Computed properties of PtPd5Cu6 (Cmmm)

The starting structure is a calculated one from the Alexandria database (agm006069341).

The geometry is from r2SCAN (our DFT code, 500 eV cutoff) under symmetry constraints. Single-point runs followed with the hybrid HSE06 (our DFT code). Values from PBEsol (our DFT code) follow a separate relaxation.

Computing times, on virtual CPUs of a shared Intel Xeon server
Method | k-points | One run
r2SCAN (our DFT code) | 8×8×6 | 1.9 min on 4 CPUs
r2SCAN (GPAW) | 8×8×6 | not given
PBEsol (our DFT code) | 8×8×6 | 2.4 min on 4 CPUs
HSE06 (our DFT code) | 8×8×6 | 1.9 min on 16 CPUs
HSEsol (our DFT code) | 8×8×6 | 2.6 min on 16 CPUs
One run is the wall time to compute the 12-atom cell from scratch, at fixed geometry with those k-points, plus any analysis of its bands, orbitals and charges, which differs between methods.

HSE06 tends to make a metal's bands too wide and its moments too large, so a GGA is often nearer to measurement. The density of states is a broadened average over interpolated bands, and can be 20% or more from the value at the Fermi level itself.

Property | Method and value
Formation energy (eV/atom) | r2SCAN gives −0.134, PBEsol gives −0.107
Volume per atom (Å³) | r2SCAN gives 13.26, PBEsol gives 13.02
Bulk modulus (GPa) | PBEsol gives 192
Density of states within 0.4 eV of E_F (states/eV per atom) | r2SCAN gives 1.04, HSE06 gives 0.51, PBEsol gives 1.12
Shear modulus (GPa) | PBEsol gives 52
Debye temperature from elasticity (K) | PBEsol gives 299

It has no band gap in r2SCAN, and the states at the Fermi level are mainly Pd d and Cu d. It has none in HSE06 or HSEsol either. The force field EAM has no result, as it relaxes the crystal to another structure.

At 0 K, PBEsol finds no imaginary vibration at the zone centre.

The crystal is orthorhombic (Cmmm). Its primitive cell in POSCAR format:
PtPd5Cu6
1.0
2.1088 -6.3295 0
2.1088 6.3295 0
0 0 5.9587
Cu Pd Pt
6 5 1
Direct
0.5 0.5 0.2501
0.5 0.5 0.7499
0.8337 0.1663 0.2504
0.1663 0.8337 0.7496
0.1663 0.8337 0.2504
0.8337 0.1663 0.7496
0 0 0
0.6677 0.3323 0
0.3323 0.6677 0
0.667 0.333 0.5
0.333 0.667 0.5
0 0 0.5